Relaxed structures: MgGeN2

In MgGeN2, every Ge atom was replaced by Si or Sn. Each began in the structure of MgGeN2, and the atoms and the lattice relaxed within its symmetry.

MgGeN2 (Ima2), unstable to distortion according to a learned potential, relaxed in PBE (VASP):
{"group": "Ima2", "cell": {"a": 5.536, "b": 7.52, "c": 5.291}, "sites": [["Ge", "4b", 0.25, 0.6314, 0.2459], ["Mg", "4b", 0.25, 0.0736, 0.316], ["N", "4a", 0, 0, 0.5947], ["N", "4b", 0.25, 0.643, 0.5934]]}

MgSiN2 (Ima2), unstable to distortion according to a learned potential, relaxed in PBE (VASP):
{"group": "Ima2", "cell": {"a": 5.331, "b": 7.111, "c": 5.055}, "sites": [["Mg", "4b", 0.25, 0.5847, 0.308], ["N", "4a", 0, 0, 0.1143], ["N", "4b", 0.25, 0.1505, 0.5844], ["Si", "4b", 0.25, 0.1299, 0.2432]]}

MgSiN2 (Ima2), held on the lattice of MgGeN2, relaxed in PBE (VASP):
{"group": "Ima2", "cell": {"a": 5.536, "b": 7.52, "c": 5.291}, "sites": [["Mg", "4b", 0.25, 0.0586, 0.3162], ["N", "4a", 0, 0, 0.6183], ["N", "4b", 0.25, 0.6611, 0.574], ["Si", "4b", 0.25, 0.6294, 0.2414]]}
